BaTa2S6 (C2/m)

The starting structure is a calculated one from the Alexandria database (agm003497509).

Structure relaxed by HSE06 in the program VASP. Also run on that structure: rSCAN (GPAW). Relaxed separately: r2SCAN (VASP) and the machine-learned potential PET-OMat-S.

Computing times, on virtual CPUs of a shared Intel Xeon server
Method | k-points | One run
HSE06 (VASP) | 3×3×2 | not given
r2SCAN (VASP) | 6×6×3 | not given
rSCAN (GPAW) | 6×6×3 | 12 min on 8 CPUs
mTASK (VASP) | 6×6×3 | not given
r2SCANh (VASP) | 3×3×2 | not given
PET-OMat-S | n/a | under 1 s on 1 CPU
One run is the wall time to compute the 9-atom cell from scratch, at fixed geometry with those k-points, plus any analysis of its bands, orbitals and charges, which differs between methods. Semilocal runs correct the energies, forces and stresses of HSE06 (VASP) for a coarse k-mesh, and a single run's time leaves them out.

A machine-learned potential finds that this structure, once disturbed, distorts and gains at least 17 meV per atom. The formation energy's elemental references include the S8 molecule. The HSE06 k-mesh is coarse, which can put its gap about 0.05 eV off.

Property | HSE06 | r2SCAN | PET-OMat-S | rSCAN
Band gap (eV) | 2.00 | 1.50 | n/a | 1.48
Formation energy (eV/atom) | −1.238 | −1.338 | −1.134 | n/a
Volume per atom (Å³) | 26.95 | 27.06 | 27.61 | n/a
Bulk modulus (GPa) | n/a | n/a | 43 | n/a
Harmonic-mean electron mass (m_e) | 0.736 | 0.845 | n/a | n/a
Harmonic-mean hole mass (m_e) | 0.59 | 0.60 | n/a | n/a

In HSE06 the gap is indirect; the valence edge is mainly S p.

At 0 K, PET-OMat-S finds a vibration that is very soft or unstable.

The crystal is monoclinic (C2/m). Its primitive cell in fractional coordinates:
a, b, c = 6.374, 6.374, 9.402 Å; α, β, γ = 110.8°, 110.8°, 43.41°
S 0.0026 0.0026 0.6687
S 0.9974 0.9974 0.3313
S 0.307 0.307 0.4513
S 0.693 0.693 0.5487
S 0.3137 0.3137 0.8583
S 0.6863 0.6863 0.1417
Ba 0 0 0
Ta 0.1743 0.1743 0.6145
Ta 0.8257 0.8257 0.3855

Ba has 6 S at 3.13 to 3.15 Å; Ta has 6 S at 2.26 to 2.69 Å.